Relaxed structures: CaSi2

The crystal structure of CaSi2 was changed from R-3m to P-3m1, I41/amd or fluorite. The composition was held, and the atoms and the lattice relaxed within each structure's symmetry.

CaSi2 (R-3m), relaxed in vdW-DF-C09 (SIESTA):
{"group": "R-3m", "cell": {"a": 3.833, "c": 15.638}, "sites": [["Ca", "3a", 0, 0, 0], ["Si", "6c", 0, 0, 0.1988]]}

CaSi2 (P-3m1), relaxed in vdW-DF-C09 (SIESTA):
{"group": "P-3m1", "cell": {"a": 3.894, "c": 4.836}, "sites": [["Ca", "1a", 0, 0, 0], ["Si", "2d", "1/3", "2/3", 0.4096]]}

CaSi2 (I41/amd), relaxed in vdW-DF-C09 (SIESTA):
{"group": "I4_1/amd", "origin": 2, "cell": {"a": 4.24, "c": 13.567}, "sites": [["Ca", "4b", 0, 0.25, 0.375], ["Si", "8e", 0, 0.25, 0.79]]}

CaSi2 (Fm-3m), unstable to distortion according to a learned potential, relaxed in vdW-DF-C09 (SIESTA):
{"group": "Fm-3m", "cell": {"a": 6.573}, "sites": [["Ca", "4a", 0, 0, 0], ["Si", "8c", 0.25, 0.25, 0.25]]}
